Relaxed structures: Ga2NAs

One point defect at a time was put into Ga2NAs: H interstitial; O interstitial; Cu interstitial. The perfect cell has 28 atoms. Its lattice was held, and the atoms relaxed.

A neutral H interstitial in Ga2NAs (R3m), 28-atom cell, relaxed in PBE:
29
Lattice="-5.4496 6.083 1.0488 -3.633 -6.083 -4.1951 -1.8165 -6.083 5.2439" pbc="T T T"
H -5.094 -2.751 -2.978
As -3.615 -5.241 -2.1
Ga -7.439 -2.785 -2.126
Ga -3.02 -2.885 -1.752
N -5.453 -8.305 -1.04
Ga -5.431 -6.332 -1.021
As -5.41 0.746 -1.047
N -7.263 -2.262 -0.035
Ga -7.253 -0.296 -0.002
Ga -3.578 -0.286 0.018
N -3.471 -2.256 0.099
As -9.078 -5.243 1.01
Ga -9.058 -2.768 1.031
Ga -5.461 -2.826 1.016
Ga -5.422 5.839 1.034
As -5.407 -5.331 1.095
N -5.481 3.862 1.086
Ga -1.75 -2.761 1.152
N -7.678 -8.294 1.827
Ga -7.302 -6.357 2.063
Ga -3.552 -6.37 2.135
As -7.245 0.833 2.077
As -3.606 0.826 2.1
N -5.44 -2.245 3.059
Ga -5.439 -0.267 3.103
N -8.893 -2.261 3.23
Ga -3.718 -2.778 4.015
As -3.612 -5.24 4.2
Ga -7.138 -2.816 4.175

A neutral O interstitial in Ga2NAs (R3m), 28-atom cell, relaxed in PBE:
29
Lattice="-5.4496 6.083 1.0488 -3.633 -6.083 -4.1951 -1.8165 -6.083 5.2439" pbc="T T T"
O -3.667 -6.121 -2.155
Ga -7.057 -2.857 -2.045
As -5.755 0.889 -1.288
Ga -5.285 -6.485 -1.204
As -3.361 -3.197 -0.409
N -7.435 -2.3 -0.074
Ga -7.495 -0.328 -0.135
Ga -4.034 -0.115 0.023
N -4.494 -1.919 0.288
Ga -9.154 -2.861 0.83
As -5.286 -5.24 0.893
As -9.195 -5.34 1.046
Ga -1.395 -3.028 1.065
Ga -5.881 -2.807 1.187
N -5.133 3.728 1.151
Ga -5.447 5.691 1.217
N -3.756 -8.301 1.601
Ga -7.177 -6.356 1.835
N -7.228 -8.368 1.864
Ga -3.534 -6.426 2.038
As -7.084 0.574 2.025
As -3.509 0.782 2.148
Ga -5.368 -8.679 2.52
N -1.8 -2.387 2.994
Ga -5.322 -0.458 3.194
N -5.412 -2.422 3.267
Ga -3.572 -3.02 4.05
As -3.727 -5.56 4.276
Ga -6.84 -2.972 4.506

A neutral Cu interstitial in Ga2NAs (R3m), 28-atom cell, relaxed in PBE:
29
Lattice="-5.4496 6.083 1.0488 -3.633 -6.083 -4.1951 -1.8165 -6.083 5.2439" pbc="T T T"
Cu -4.973 -3.668 -2.911
As -3.543 -5.307 -2.053
Ga -7.456 -2.697 -2.138
Ga -3.095 -2.765 -1.775
As -5.382 0.79 -1.074
N -5.493 -8.279 -1.044
Ga -5.424 -6.317 -0.997
N -7.286 -2.219 -0.037
Ga -3.58 -0.239 0.045
N -3.489 -2.212 0.116
Ga -7.125 -0.278 0.074
As -9.066 -5.181 1.045
Ga -5.465 -2.787 1.02
Ga -9.087 -2.717 1.034
Ga -5.408 5.851 1.029
As -5.421 -5.293 1.113
Ga -1.781 -2.715 1.143
N -5.523 3.881 1.068
N -7.769 -8.229 1.782
Ga -7.303 -6.372 2.063
Ga -3.558 -6.327 2.142
As -7.246 0.884 2.112
As -3.6 0.885 2.127
N -3.45 -8.294 2.202
N -5.476 -2.194 3.044
Ga -5.447 -0.217 3.148
Ga -3.753 -2.69 4.015
As -3.61 -5.18 4.226
Ga -7.165 -2.771 4.19
